Computed properties of NaAsS2 (R-3m)

NaAsS2 was derived from NaAsSe2 (R-3m) by replacing Se by S.

Method
PBEsol: plane-wave DFT (VASP), gave the structure
HSE06: hybrid DFT (VASP), at the PBEsol geometry
PET-OMat-S: machine-learned potential, relaxed for itself
r2SCAN: meta-GGA DFT (VASP), relaxed for itself

Computing times, on virtual CPUs of a shared AMD EPYC server
Method | k-points | One run
PBEsol (VASP) | 8×8×8 | 14 s on 1 CPU
r2SCAN (VASP) | 8×8×8 | 44 s on 1 CPU
mBEEF (VASP) | 8×8×8 | 56 s on 1 CPU
r2SCANh (VASP) | 5×5×5 | 3.1 min on 2 CPUs
HSE06 (VASP) | 5×5×5 | 3.4 min on 2 CPUs
RPA@r2SCAN (VASP) | n/a | 20 min on 8 CPUs
PET-OMat-S | n/a | under 1 s on 1 CPU
One run is the wall time to compute the 4-atom cell from scratch, at fixed geometry with those k-points, plus any analysis of its bands, orbitals and charges, which differs between methods. The RPA's time for a cell covers about twenty starts of its program, on the primitive cell and several k-meshes, which count as one run.

A machine-learned potential finds that this structure, once disturbed, distorts and gains at least 18 meV per atom. The formation energy's elemental references include the S8 molecule.

Structure
The crystal is trigonal (R-3m). Its primitive cell in extended XYZ format, in Å:
4
Lattice="-3.7119 0 0 1.8559 -3.2146 0 1.8559 1.0715 6.6135" pbc="T T T"
Na 0 0 0
As 1.856 -1.072 3.307
S 0 0 4.731
S 0 -2.143 1.882

Na has 6 S at 2.85 Å; As has 6 S at 2.57 Å.

Stability
At 0 K, PBEsol finds no imaginary vibration at the zone centre, though PET-OMat-S finds a vibration that is very soft or unstable. The RPA's numerical error is about 5 meV per atom in a crystal with a clear gap and 15 in one without, or at times three times that, so it doesn't resolve smaller differences. In RPA@r2SCAN (VASP), at the PBEsol geometry and so with some strain energy, this crystal's formation energy from the elements is −0.675 eV/atom.

Properties
Band gap (eV): PBEsol gives 1.07, HSE06 gives 1.74, r2SCAN gives 1.37
Formation energy (eV/atom): PBEsol gives −0.574, PET-OMat-S gives −0.526, r2SCAN gives −0.611
Volume per atom (Å³): PBEsol gives 19.73, PET-OMat-S gives 20.58, r2SCAN gives 19.99
Mean static permittivity: PBEsol gives 123.1
Bulk modulus (GPa): PBEsol gives 54, PET-OMat-S gives 50
Harmonic-mean electron mass (m_e): PBEsol gives 0.220, r2SCAN gives 0.243
Mean electronic permittivity: PBEsol gives 11.12

In PBEsol the gap is indirect; the valence edge is mainly S p; the conduction edge is mainly As p and S s. In Quantum ESPRESSO, PBEsol gives a mean static permittivity of 107.7.